Relaxed structures: TiH2

In TiH2, every Ti atom was replaced by Zr, Nb or Hf. Each began in the structure of TiH2, and the atoms and the lattice relaxed within its symmetry.

HfH2 (Fm-3m), held on the lattice of TiH2, relaxed in PBE (GPAW):
{"group": "Fm-3m", "cell": {"a": 4.42}, "sites": [["H", "8c", 0.25, 0.25, 0.25], ["Hf", "4a", 0, 0, 0]]}
